Relaxed structures: B2NP

In B2NP, every P atom was replaced by As or Sb. Each began in the structure of B2NP, and the atoms and the lattice relaxed within its symmetry.

B2NAs (P3m1), held on the lattice of B2NP, relaxed in PBE (VASP):
{"group": "P3m1", "cell": {"a": 2.897, "c": 4.871}, "sites": [["As", "1c", "2/3", "1/3", 0.3698], ["B", "1a", 0, 0, 0.552], ["B", "1c", "2/3", "1/3", 0.96], ["N", "1a", 0, 0, 0.8681]]}
